Relaxed structures: Ga3PAs2

One point defect at a time was put into Ga3PAs2: As-on-P antisite; As-on-Ga antisite (next to 2 As and 2 P); P-on-As antisite (site 2 of 2). The perfect cell has 24 atoms. Its lattice was held, and the atoms relaxed.

Ga3PAs2 (C2221), relaxed in r2SCAN (our DFT code):
{"group": "C222_1", "cell": {"a": 5.594, "b": 16.774, "c": 5.593}, "sites": [["As", "4b", 0, 0.249, 0.25], ["As", "4b", 0, 0.417, 0.75], ["Ga", "4a", 0.2405, 0, 0.5], ["Ga", "8c", 0.245, 0.1647, 0.9911], ["P", "4b", 0, 0.0818, 0.75]]}

Ga3PAs2 (C2221), relaxed in LDA (CP2K):
{"group": "C222_1", "cell": {"a": 5.548, "b": 16.635, "c": 5.547}, "sites": [["As", "4b", 0, 0.2488, 0.25], ["As", "4b", 0, 0.417, 0.75], ["Ga", "4a", 0.2403, 0, 0.5], ["Ga", "8c", 0.2448, 0.1647, 0.9904], ["P", "4b", 0, 0.0817, 0.75]]}

A neutral As-on-P antisite in Ga3PAs2 (C2221), 24-atom cell, relaxed in r2SCAN (our DFT code):
24
Lattice="5.5945 0 5.5932 -5.5945 0 5.5932 2.7972 -8.3868 0" pbc="T T T"
As 2.784 -4.205 1.397
P 0 -1.373 1.398
Ga -1.369 -2.763 2.746
Ga 1.426 -5.624 2.829
Ga 1.344 0 2.794
P 2.798 -7.002 4.181
As -0.001 -4.188 4.183
As 5.595 -4.188 4.207
As -2.797 -1.393 4.195
As 2.797 -1.39 4.195
Ga 1.422 -8.349 5.56
Ga -1.434 -5.608 5.553
Ga 4.176 -5.64 5.551
Ga -4.228 -2.757 5.642
Ga 1.403 -2.801 5.612
Ga 4.253 -0.005 5.593
As -0.011 -6.982 6.992
As 5.605 -7.002 6.991
As 2.81 -4.225 6.993
As 0 -1.372 6.991
Ga 4.17 -8.354 8.425
Ga 1.427 -5.624 8.44
Ga -1.4 -2.796 8.374
P 2.797 -7.002 9.802

A neutral As-on-P antisite in Ga3PAs2 (C2221), 24-atom cell, relaxed in PBEsol (our DFT code):
24
Lattice="5.585 0 5.5835 -5.585 0 5.5835 2.7925 -8.372 0" pbc="T T T"
As 2.778 -4.199 1.394
P 0 -1.368 1.396
Ga -1.365 -2.757 2.737
Ga 1.424 -5.615 2.826
Ga 1.34 0 2.79
P 2.793 -6.991 4.172
As -0.001 -4.178 4.175
As 5.586 -4.179 4.2
As -2.793 -1.392 4.187
As 2.792 -1.388 4.188
Ga 1.419 -8.332 5.548
Ga -1.432 -5.598 5.541
Ga 4.169 -5.633 5.538
Ga -4.222 -2.751 5.635
Ga 1.401 -2.797 5.604
Ga 4.247 -0.005 5.584
As -0.011 -6.968 6.98
As 5.596 -6.99 6.979
As 2.807 -4.222 6.981
As 0 -1.367 6.979
Ga 4.162 -8.337 8.412
Ga 1.425 -5.615 8.429
Ga -1.398 -2.791 8.357
P 2.792 -6.99 9.786

A neutral As-on-P antisite in Ga3PAs2 (C2221), 24-atom cell, relaxed in LDA (CP2K):
24
Lattice="5.5485 0 5.5465 -5.5485 0 5.5465 2.7742 -8.3174 0" pbc="T T T"
As 2.761 -4.171 1.384
P 0 -1.359 1.388
Ga -1.356 -2.739 2.719
Ga 1.415 -5.578 2.807
Ga 1.331 0 2.773
P 2.774 -6.945 4.145
As 0 -4.152 4.147
As 5.549 -4.151 4.173
As -2.775 -1.383 4.159
As 2.775 -1.38 4.161
Ga 1.409 -8.278 5.512
Ga -1.423 -5.562 5.504
Ga 4.14 -5.596 5.501
Ga 4.22 -0.006 5.547
Ga 1.392 -2.779 5.568
Ga -4.195 -2.733 5.598
As -0.011 -6.923 6.935
As 5.56 -6.944 6.932
As 2.788 -4.194 6.935
As 0 -1.358 6.932
Ga -1.389 -2.772 8.301
Ga 4.135 -8.283 8.356
Ga 1.417 -5.579 8.374
P 2.774 -6.945 9.722

A neutral As-on-Ga antisite (next to 2 As and 2 P) in Ga3PAs2 (C2221), 24-atom cell, relaxed in r2SCAN (our DFT code):
24
Lattice="5.5945 0 5.5932 -5.5945 0 5.5932 2.7972 -8.3868 0" pbc="T T T"
P -0.055 -1.485 1.258
As 2.795 -4.214 1.399
Ga -1.388 -2.739 2.739
As 1.269 -0.017 2.814
Ga 1.406 -5.588 2.873
As -0.025 -4.138 4.194
As -2.785 -1.377 4.192
As 2.879 -1.444 4.215
P 2.698 -6.871 4.346
Ga -1.431 -5.615 5.539
Ga 7.062 -8.372 5.578
Ga 4.172 -5.579 5.606
Ga -4.206 -2.811 5.576
Ga 1.382 -2.767 5.64
Ga -1.343 -0.011 5.609
As 0.023 -6.992 6.963
As 5.618 -6.987 6.999
As 2.782 -4.192 7.029
P 0.024 -1.369 6.987
Ga -1.329 -2.79 8.315
Ga 4.163 -8.382 8.386
Ga 1.435 -5.657 8.437
P 2.817 -7.018 9.779
As 0.006 -4.228 9.763

A neutral As-on-Ga antisite (next to 2 As and 2 P) in Ga3PAs2 (C2221), 24-atom cell, relaxed in PBEsol (our DFT code):
24
Lattice="5.585 0 5.5835 -5.585 0 5.5835 2.7925 -8.372 0" pbc="T T T"
P -0.069 -1.436 1.293
As 2.794 -4.207 1.405
Ga -1.388 -2.746 2.734
As 1.281 -0.001 2.785
Ga 1.411 -5.595 2.858
As -0.005 -4.132 4.183
As -2.795 -1.397 4.19
As 2.863 -1.407 4.232
P 2.716 -6.942 4.286
Ga -1.423 -5.592 5.522
Ga 7.055 -8.326 5.578
Ga 4.164 -5.603 5.567
Ga -4.214 -2.795 5.603
Ga 1.373 -2.753 5.639
Ga -1.333 -0.046 5.591
As 0.055 -6.964 6.919
As 5.595 -6.977 6.993
As 2.783 -4.199 6.99
P 0.018 -1.373 6.99
Ga -1.345 -2.769 8.318
Ga 1.437 -5.634 8.425
Ga 1.353 0.001 8.382
P 2.815 -6.992 9.766
As -0.003 -4.206 9.756

A neutral As-on-Ga antisite (next to 2 As and 2 P) in Ga3PAs2 (C2221), 24-atom cell, relaxed in LDA (CP2K):
24
Lattice="5.5485 0 5.5465 -5.5485 0 5.5465 2.7742 -8.3174 0" pbc="T T T"
P -0.069 -1.428 1.286
As 2.775 -4.181 1.394
Ga -1.38 -2.727 2.718
Ga 1.4 -5.559 2.837
As 1.278 0 2.769
As -0.006 -4.104 4.155
As -2.779 -1.386 4.163
As 2.847 -1.402 4.206
P 2.694 -6.892 4.259
Ga 7.011 -8.275 5.541
Ga -1.413 -5.557 5.484
Ga 4.134 -5.565 5.529
Ga -4.188 -2.777 5.567
Ga 1.364 -2.736 5.603
Ga -1.325 -0.042 5.553
As 0.055 -6.916 6.873
As 5.557 -6.932 6.943
As 2.765 -4.172 6.946
P 0.017 -1.363 6.942
Ga -1.336 -2.751 8.26
Ga 1.344 0.001 8.324
Ga 1.429 -5.597 8.371
P 2.797 -6.948 9.701
As -0.003 -4.178 9.691

A neutral P-on-As antisite (site 2 of 2) in Ga3PAs2 (C2221), 24-atom cell, relaxed in r2SCAN (our DFT code):
24
Lattice="5.5945 0 5.5932 -5.5945 0 5.5932 2.7972 -8.3868 0" pbc="T T T"
As 2.798 -4.199 1.411
P 0 -1.373 1.398
Ga -1.366 -2.769 2.748
Ga 1.435 -5.64 2.839
Ga 1.377 -0.036 2.826
P 2.81 -7.028 4.195
As 0.012 -4.183 4.195
As 5.583 -4.164 4.195
As -2.797 -1.392 4.195
P 2.797 -1.389 4.195
Ga 4.168 -5.624 5.544
Ga -1.428 -5.624 5.559
Ga -4.226 -2.764 5.644
Ga 1.4 -2.731 5.608
Ga -1.343 0 5.595
Ga 4.219 -0.031 5.562
As 0 -7.006 7.002
As 5.595 -7.007 6.981
As 2.797 -4.199 6.979
P 0 -1.373 6.992
Ga 4.139 -8.382 8.391
Ga 1.418 -5.608 8.43
Ga -1.402 -2.726 8.373
P 2.784 -7.009 9.788

A neutral P-on-As antisite (site 2 of 2) in Ga3PAs2 (C2221), 24-atom cell, relaxed in PBEsol (our DFT code):
24
Lattice="5.585 0 5.5835 -5.585 0 5.5835 2.7925 -8.372 0" pbc="T T T"
As 2.794 -4.193 1.41
P 0 -1.368 1.396
Ga -1.363 -2.763 2.74
Ga 1.435 -5.632 2.837
Ga 1.375 -0.038 2.822
P 2.807 -7.018 4.187
As 0.013 -4.174 4.188
As 5.572 -4.153 4.187
As -2.792 -1.391 4.187
P 2.792 -1.387 4.187
Ga -1.426 -5.615 5.547
Ga 4.161 -5.616 5.531
Ga -4.22 -2.758 5.638
Ga 1.398 -2.723 5.599
Ga -1.339 0 5.585
Ga 4.212 -0.032 5.551
As -0.001 -6.994 6.99
As 5.585 -6.994 6.969
As 2.791 -4.193 6.966
P 0 -1.369 6.98
Ga 4.13 -8.367 8.376
Ga 1.416 -5.599 8.418
Ga -1.4 -2.718 8.357
P 2.778 -6.997 9.771

A neutral P-on-As antisite (site 2 of 2) in Ga3PAs2 (C2221), 24-atom cell, relaxed in LDA (CP2K):
24
Lattice="5.5485 0 5.5465 -5.5485 0 5.5465 2.7742 -8.3174 0" pbc="T T T"
As 2.775 -4.165 1.399
P 0 -1.36 1.387
Ga -1.353 -2.746 2.722
Ga 1.426 -5.595 2.817
Ga 1.365 -0.038 2.803
P 2.788 -6.973 4.159
As 0.014 -4.147 4.161
As 5.535 -4.126 4.159
As -2.775 -1.382 4.159
P 2.774 -1.378 4.16
Ga -1.416 -5.578 5.51
Ga 4.132 -5.579 5.494
Ga -1.331 0 5.547
Ga 4.185 -0.032 5.515
Ga -4.193 -2.74 5.6
Ga 1.389 -2.705 5.564
As 0 -6.949 6.944
As 5.549 -6.948 6.922
As 2.773 -4.166 6.921
P 0 -1.36 6.933
Ga 4.102 -8.312 8.32
Ga -1.392 -2.699 8.301
Ga 1.407 -5.563 8.364
P 2.761 -6.953 9.707
